Sc7Hf2 (P-31m)

The starting structure is a calculated one from the Alexandria database (agm005532546).

Method
r2SCAN: meta-GGA DFT (our DFT code), gave the structure
PBEsol: plane-wave DFT (our DFT code), relaxed for itself
PET-OMAD-S: machine-learned potential, relaxed for itself
HSE06: hybrid DFT (our DFT code), relaxed for itself

Computing times, on virtual CPUs of a shared AMD EPYC server
Method | k-points | One run
r2SCAN (our DFT code) | 7×7×4 | 61 s on 1 CPU
r2SCAN (VASP) | 7×7×4 | not given
PBEsol (our DFT code) | 7×7×4 | 37 s on 1 CPU
SCAN+rVV10 (VASP) | 7×7×4 | not given
r2SCAN+rVV10+SOC (our DFT code) | 7×7×4 | 83 s on 2 CPUs
HSE06 (our DFT code) | 7×7×4 | 46 s on 8 CPUs
PET-OMAD-S | n/a | under 1 s on 1 CPU
One run is the wall time to compute the 9-atom cell from scratch, at fixed geometry with those k-points, plus any analysis of its bands, orbitals and charges, which differs between methods.

HSE06 tends to make a metal's bands too wide and its moments too large, so a GGA is often nearer to measurement. The density of states is a broadened average over interpolated bands, and can be 20% or more from the value at the Fermi level itself. The k-mesh alone can make changes of about 3% in the density of states, so its trend here is hardly resolved.

Structure
data_Sc7Hf2
_symmetry_space_group_name_H-M 'P-31m'
_symmetry_Int_Tables_number 162
_cell_length_a 5.6
_cell_length_b 5.6
_cell_length_c 8.014
_cell_angle_alpha 90
_cell_angle_beta 90
_cell_angle_gamma 120
loop_
_atom_site_label
_atom_site_fract_x
_atom_site_fract_y
_atom_site_fract_z
Sc1 0 0 0
Sc2 0 0.3376 0.3228
Hf1 0.3333 0.6667 0

Stability
At 0 K, PBEsol finds no imaginary vibration at the zone centre. In r2SCAN it is unstable against its elements.

Properties
Property | r2SCAN | PBEsol | PET-OMAD-S | HSE06
Formation energy (eV/atom) | 0.067 | 0.048 | 0.049 | 0.073
Bulk modulus (GPa) | n/a | 63 | 58 | 64
Density of states within 0.4 eV of E_F (states/eV per atom) | 1.49 | 1.53 | n/a | 1.12
Shear modulus (GPa) | n/a | 29 | 27 | 27